Crystal record: Sr4Fe2In2O9 (Fmmm)

The starting structure is that of Ba4Sc2Cu2O9 (Fmmm), with Cu replaced by Fe, Ba replaced by Sr, and Sc replaced by In.

Method
VASP relaxed the atoms and the lattice in PBE+U, with PBE PAW potentials (O, Fe_pv, Sr_sv, In_d), a 520 eV cutoff, Gaussian smearing of 0.05 eV, U = 5.3 eV on Fe d and 4×4×4 k-points along the computed cell's own vectors. r2SCAN was run once at that geometry, with no U, from the same starting spins. The spins are collinear and spin–orbit coupling is left out, so no moment has an orbital part. An atom's moment is the part within a sphere round it, so the atoms' moments needn't add up to the cell's. In a test, such moments on V to Ni lay typically 0.2 to 0.4 μB from measured ordered moments. In a test, a search of spin orders like the one below ended with antiparallel spins for three in four known antiferromagnets, and with parallel ones for seven in eight ferromagnets.

Computing times, on virtual CPUs of a shared Intel Xeon server
Method | k-points | Work | Runs | Total CPU time
PBE+U (VASP) | 4×4×4 | 1 cell of 17 atoms, relaxed | 5 | 95 min
r2SCAN (VASP) | 4×4×4 | 1 cell of 17 atoms, fixed geometry | 1 | 54 min
A total includes any relaxation, mostly from another method's geometry, and further runs for band edges, spin states, other properties or references, whose cells and meshes can differ.

A machine-learned potential finds that the relaxed structure, once disturbed, distorts and gains about 20 meV per atom or more. The PBE+U formation energy is against the pure elements, each relaxed by the same method but with no U on Fe. It includes the fitted corrections of Wang et al. (2021) that the Materials Project uses: −0.687 eV for each O and −2.256 eV for each Fe. In a test on known compounds, such values lay typically 0.05 eV per atom from measured enthalpies, and over 0.18 in one case of ten. It doesn't show whether the crystal is stable against other compounds.

Structure
The crystal is orthorhombic (Fmmm). Its 17-atom cell in POSCAR format:
Sr4Fe2In2O9
1.0
0 4.3011 7.864
4.1299 0 7.864
4.1299 4.3011 0
O Fe Sr In
9 2 4 2
Direct
0.9233 0.2934 0.7066
0.2934 0.9233 0.0767
0.7066 0.0767 0.9233
0.0767 0.7066 0.2934
0.7264 0.7264 0.2736
0.2736 0.2736 0.7264
0.25 0.25 0.25
0.75 0.75 0.75
0.5 0.5 0.5
0.7222 0.2778 0.7222
0.2778 0.7222 0.2778
0.9031 0.3744 0.0969
0.3744 0.9031 0.6256
0.6256 0.0969 0.3744
0.0969 0.6256 0.9031
0.5 0 0
0 0.5 0.5

Spin moments in μB, in the same order of atoms:
PBE+U: 0.07 −0.07 0.07 −0.07 0.00 0.00 0.00 0.00 0.00 3.66 −3.66 0.00 0.00 0.00 0.00 0.00 0.00
r2SCAN: 0.13 −0.13 0.13 −0.13 0.00 0.00 0.00 0.00 0.00 3.51 −3.51 0.00 0.00 0.00 0.00 0.00 0.00

Results
Net spin moment of the 17-atom cell: PBE+U gives 0.00 μB, r2SCAN gives 0.00 μB
Formation energy: PBE+U gives −2.346 eV/atom
Volume: PBE+U gives 16.43 Å³ per atom

In PBE+U the state given has antiparallel spins that cancel, and a gap at the computed k-points. Its spins started with sizes of 5 μB on Fe. The crystal was first relaxed from a start with parallel spins, and one other pattern of signs was then tried at that geometry. That lay 48 meV per atom of Fe below the first state, so it was relaxed in its turn and is the one given. The first had parallel spins, with a net moment of 8.00 μB for this cell. An order that wasn't tried may lie lower. The relaxation kept the symmetry of the atoms and their starting spins. Any distortions of under 0.02 Å were then averaged out.